Crystal record: Zr5TaZn4 (P4/mmm)

The starting structure is a calculated one from the Alexandria database (agm003645158).

We optimised the atoms and lattice with plane-wave r2SCAN in our DFT code, keeping the symmetry. We then ran the hybrid HSE06 (our DFT code) on the result. For comparison we relaxed it with PBEsol (our DFT code).

Computing times, on virtual CPUs of a shared AMD EPYC server
Method | k-points | One run
r2SCAN (our DFT code) | 10×10×2 | 67 s on 1 CPU
r2SCAN (VASP) | 10×10×2 | not given
PBEsol (our DFT code) | 10×10×2 | 44 s on 1 CPU
r2SCAN+D3(BJ) (our DFT code) | 10×10×2 | 57 s on 1 CPU
HISS (our DFT code) | 10×10×2 | 62 s on 6 CPUs
HSE06 (our DFT code) | 10×10×2 | 64 s on 6 CPUs
One run is the wall time to compute the 10-atom cell from scratch, at fixed geometry with those k-points, plus any analysis of its bands, orbitals and charges, which differs between methods.

HSE06 tends to make a metal's bands too wide and its moments too large, so a GGA is often nearer to measurement. The density of states is a broadened average over interpolated bands, and can be 20% or more from the value at the Fermi level itself.

The crystal is tetragonal (P4/mmm). Its primitive cell in JSON:
{"lattice_angstrom": [[3.325, 0.0, 0.0], [0.0, 3.325, 0.0], [0.0, 0.0, 17.0772]], "species": ["Zn", "Zn", "Zn", "Zn", "Zr", "Zr", "Zr", "Zr", "Zr", "Ta"], "fractional": [[0.5, 0.5, 0.0972], [0.5, 0.5, 0.9028], [0.5, 0.5, 0.2933], [0.5, 0.5, 0.7067], [0.0, 0.0, 0.0], [0.0, 0.0, 0.1954], [0.0, 0.0, 0.8046], [0.0, 0.0, 0.3929], [0.0, 0.0, 0.6071], [0.5, 0.5, 0.5]]}

Formation energy (eV/atom): r2SCAN gives −0.222, PBEsol gives −0.208
Volume per atom (Å³): r2SCAN gives 18.88, PBEsol gives 18.29
Bulk modulus (GPa): PBEsol gives 119
Density of states at E_F (states/eV per atom): r2SCAN gives 0.65, HSE06 gives 0.49, PBEsol gives 0.69

It has no band gap in r2SCAN, and the states at the Fermi level are mainly Zr d and Ta d. It has none in HISS or HSE06 either.

At 0 K, PBEsol finds no imaginary vibration at the zone centre, though the machine-learned potential MACE-MPA-0 finds it unstable, with imaginary vibration in a supercell of 40 atoms (down to 52i cm⁻¹).